Relaxed structures: Zn3S2Se

Biaxial strain was applied to Zn3S2Se in the (100) plane. Positive strain is tensile. Indices refer to the conventional cell of the ordered crystal (I-4m2). On the cubic axes of the simpler crystal in which S and Se aren't told apart, (100) is of the type {110}. The atoms and the rest of the lattice relaxed, so that the only stress is the imposed one.

Zn3S2Se (I-4m2), relaxed in BLYP+D3(BJ) (SIESTA):
{"group": "I-4m2", "cell": {"a": 3.903, "c": 16.534}, "sites": [["S", "4f", 0, 0.5, 0.0804], ["Se", "2d", 0, 0.5, 0.75], ["Zn", "2a", 0, 0, 0], ["Zn", "4e", 0, 0, 0.3392]]}

Zn3S2Se (I-4m2), -0.5% biaxial strain in the (100) plane, relaxed in r2SCAN (VASP):
{"group": "Imm2", "cell": {"a": 3.855, "b": 3.889, "c": 16.363}, "sites": [["S", "2a", 0, 0, 0.5806], ["S", "2a", 0, 0, 0.9199], ["Se", "2a", 0, 0, 0.2503], ["Zn", "2b", 0, 0.5, 0.339], ["Zn", "2b", 0, 0.5, 0.6605], ["Zn", "2b", 0, 0.5, 0.9997]]}

Zn3S2Se (I-4m2), -0.5% biaxial strain in the (100) plane, relaxed in PBEsol (Quantum ESPRESSO):
{"group": "Imm2", "cell": {"a": 3.831, "b": 3.866, "c": 16.238}, "sites": [["S", "2b", 0, 0.5, 0.5806], ["S", "2b", 0, 0.5, 0.92], ["Se", "2b", 0, 0.5, 0.2503], ["Zn", "2a", 0, 0, 0.3392], ["Zn", "2a", 0, 0, 0.6603], ["Zn", "2a", 0, 0, 0.9997]]}

Zn3S2Se (I-4m2), -0.5% biaxial strain in the (100) plane, relaxed in BLYP+D3(BJ) (SIESTA):
{"group": "Imm2", "cell": {"a": 3.884, "b": 3.916, "c": 16.451}, "sites": [["S", "2a", 0, 0, 0.5806], ["S", "2a", 0, 0, 0.9199], ["Se", "2a", 0, 0, 0.2503], ["Zn", "2b", 0, 0.5, 0.339], ["Zn", "2b", 0, 0.5, 0.6604], ["Zn", "2b", 0, 0.5, 0.9997]]}

Zn3S2Se (I-4m2), -1% biaxial strain in the (100) plane, relaxed in r2SCAN (VASP):
{"group": "Imm2", "cell": {"a": 3.836, "b": 3.904, "c": 16.281}, "sites": [["S", "2b", 0, 0.5, 0.5809], ["S", "2b", 0, 0.5, 0.9202], ["Se", "2b", 0, 0.5, 0.2506], ["Zn", "2a", 0, 0, 0.3388], ["Zn", "2a", 0, 0, 0.6601], ["Zn", "2a", 0, 0, 0.9995]]}

Zn3S2Se (I-4m2), -1% biaxial strain in the (100) plane, relaxed in PBEsol (Quantum ESPRESSO):
{"group": "Imm2", "cell": {"a": 3.812, "b": 3.881, "c": 16.156}, "sites": [["S", "2a", 0, 0, 0.5809], ["S", "2a", 0, 0, 0.9203], ["Se", "2a", 0, 0, 0.2506], ["Zn", "2b", 0, 0.5, 0.3389], ["Zn", "2b", 0, 0.5, 0.6599], ["Zn", "2b", 0, 0.5, 0.9994]]}

Zn3S2Se (I-4m2), -1% biaxial strain in the (100) plane, relaxed in BLYP+D3(BJ) (SIESTA):
{"group": "Imm2", "cell": {"a": 3.864, "b": 3.929, "c": 16.368}, "sites": [["S", "2a", 0, 0, 0.5808], ["S", "2a", 0, 0, 0.9203], ["Se", "2a", 0, 0, 0.2506], ["Zn", "2b", 0, 0.5, 0.3389], ["Zn", "2b", 0, 0.5, 0.66], ["Zn", "2b", 0, 0.5, 0.9995]]}

Zn3S2Se (I-4m2), -1.5% biaxial strain in the (100) plane, relaxed in r2SCAN (VASP):
{"group": "Imm2", "cell": {"a": 3.816, "b": 3.92, "c": 16.199}, "sites": [["S", "2b", 0, 0.5, 0.5812], ["S", "2b", 0, 0.5, 0.9206], ["Se", "2b", 0, 0.5, 0.2509], ["Zn", "2a", 0, 0, 0.3385], ["Zn", "2a", 0, 0, 0.6597], ["Zn", "2a", 0, 0, 0.9991]]}

Zn3S2Se (I-4m2), -1.5% biaxial strain in the (100) plane, relaxed in PBEsol (Quantum ESPRESSO):
{"group": "Imm2", "cell": {"a": 3.793, "b": 3.897, "c": 16.075}, "sites": [["S", "2a", 0, 0, 0.5812], ["S", "2a", 0, 0, 0.9206], ["Se", "2a", 0, 0, 0.2509], ["Zn", "2b", 0, 0.5, 0.3386], ["Zn", "2b", 0, 0.5, 0.6595], ["Zn", "2b", 0, 0.5, 0.9992]]}

Zn3S2Se (I-4m2), -1.5% biaxial strain in the (100) plane, relaxed in BLYP+D3(BJ) (SIESTA):
{"group": "Imm2", "cell": {"a": 3.845, "b": 3.946, "c": 16.286}, "sites": [["S", "2a", 0, 0, 0.5811], ["S", "2a", 0, 0, 0.9206], ["Se", "2a", 0, 0, 0.2509], ["Zn", "2b", 0, 0.5, 0.3386], ["Zn", "2b", 0, 0.5, 0.6596], ["Zn", "2b", 0, 0.5, 0.9992]]}

Zn3S2Se (I-4m2), -1.5% biaxial strain in the (100) plane, other dimensions held, relaxed in r2SCAN (VASP):
{"group": "Imm2", "cell": {"a": 3.816, "b": 3.874, "c": 16.199}, "sites": [["S", "2b", 0, 0.5, 0.5808], ["S", "2b", 0, 0.5, 0.9202], ["Se", "2b", 0, 0.5, 0.2506], ["Zn", "2a", 0, 0, 0.3389], ["Zn", "2a", 0, 0, 0.6601], ["Zn", "2a", 0, 0, 0.9994]]}

Zn3S2Se (I-4m2), -1.5% biaxial strain in the (100) plane, other dimensions held, relaxed in PBEsol (Quantum ESPRESSO):
{"group": "Imm2", "cell": {"a": 3.793, "b": 3.851, "c": 16.075}, "sites": [["S", "2b", 0, 0.5, 0.5808], ["S", "2b", 0, 0.5, 0.9202], ["Se", "2b", 0, 0.5, 0.2505], ["Zn", "2a", 0, 0, 0.339], ["Zn", "2a", 0, 0, 0.6599], ["Zn", "2a", 0, 0, 0.9995]]}

Zn3S2Se (I-4m2), -1.5% biaxial strain in the (100) plane, other dimensions held, relaxed in BLYP+D3(BJ) (SIESTA):
{"group": "Imm2", "cell": {"a": 3.845, "b": 3.903, "c": 16.286}, "sites": [["S", "2a", 0, 0, 0.5808], ["S", "2a", 0, 0, 0.9202], ["Se", "2a", 0, 0, 0.2505], ["Zn", "2b", 0, 0.5, 0.339], ["Zn", "2b", 0, 0.5, 0.66], ["Zn", "2b", 0, 0.5, 0.9995]]}
